Crystal record: Zr2ZnC (Cmcm)

The starting structure is a calculated one, made by putting other elements into a structure from the Materials Project or the Crystallography Open Database and relaxing it with the learned potential PET-OMat.

How was it computed?
Structure relaxed by r2SCAN in the program VASP. Relaxed separately: PBEsol (VASP) and the machine-learned potential MACE-MPA-0.

Computing times, on virtual CPUs of a shared Intel Xeon server
Method | k-points | One run
r2SCAN (VASP) | 11×8×11 | not given
r2SCAN (GPAW) | 11×8×11 | 17 min on 8 CPUs
PBEsol (VASP) | 11×8×11 | not given
MACE-MPA-0 | n/a | under 1 s on 1 CPU
One run is the wall time to compute the 8-atom cell from scratch, at fixed geometry with those k-points, plus any analysis of its bands, orbitals and charges, which differs between methods.

The formation energy's elemental references include diamond-cubic C. The density of states is a broadened average over interpolated bands, and can be 20% or more from the value at the Fermi level itself.

Where are the atoms?
The crystal is orthorhombic (Cmcm). Its primitive cell in extended XYZ format, in Å:
8
Lattice="3.3136 0 0 0 0 4.5739 1.6568 -8.6421 0" pbc="T T T"
C 3.314 -5.255 3.43
C 1.657 -3.387 1.143
Zn 1.657 -0.699 3.43
Zn 3.314 -7.943 1.143
Zr 1.657 -6.815 3.43
Zr 3.314 -1.827 1.143
Zr 1.657 -3.627 3.43
Zr 3.314 -5.015 1.143

What is known of its stability?
At 0 K, MACE-MPA-0 finds a vibration that is very soft or unstable.

What does the calculation predict?
Property | r2SCAN | PBEsol | MACE-MPA-0
Formation energy (eV/atom) | −0.724 | −0.655 | −0.620
Volume per atom (Å³) | 16.37 | 15.94 | 16.45
Bulk modulus (GPa) | n/a | n/a | 112
Density of states at E_F (states/eV per atom) | 0.41 | 0.47 | n/a

It has no band gap in r2SCAN, and the states at the Fermi level are mainly Zr d.